Relaxed structures: TiPtGe

One point defect at a time was put into TiPtGe: Ti-on-Pt antisite; Ti interstitial. The perfect cell has 48 atoms. Its lattice was held, and the atoms relaxed.

A neutral Ti-on-Pt antisite in TiPtGe (F-43m), 48-atom cell, spin-polarized, relaxed in PBEsol:
{"group": "I-43m", "cell": {"a": 11.839}, "sites": [["Ge", "8c", 0.1238, 0.1238, 0.1238], ["Ge", "24g", 0.1241, 0.1241, 0.6255], ["Pt", "6b", 0, 0, 0.5], ["Pt", "24g", 0.0005, 0.2517, 0.2517], ["Ti", "2a", 0, 0, 0], ["Ti", "8c", 0.127, 0.127, 0.873], ["Ti", "24g", 0.1248, 0.3745, 0.6255]]}

A neutral Ti interstitial in TiPtGe (F-43m), 48-atom cell, spin-polarized, relaxed in PBEsol:
{"group": "I-43m", "cell": {"a": 11.839}, "sites": [["Ge", "8c", 0.1274, 0.1274, 0.8726], ["Ge", "24g", 0.1246, 0.3752, 0.6248], ["Pt", "8c", 0.2478, 0.2478, 0.7522], ["Pt", "12d", 0, 0.25, 0.5], ["Pt", "12e", 0, 0, 0.2499], ["Ti", "2a", 0, 0, 0], ["Ti", "8c", 0.13, 0.13, 0.13], ["Ti", "24g", 0.1244, 0.3754, 0.3754]]}
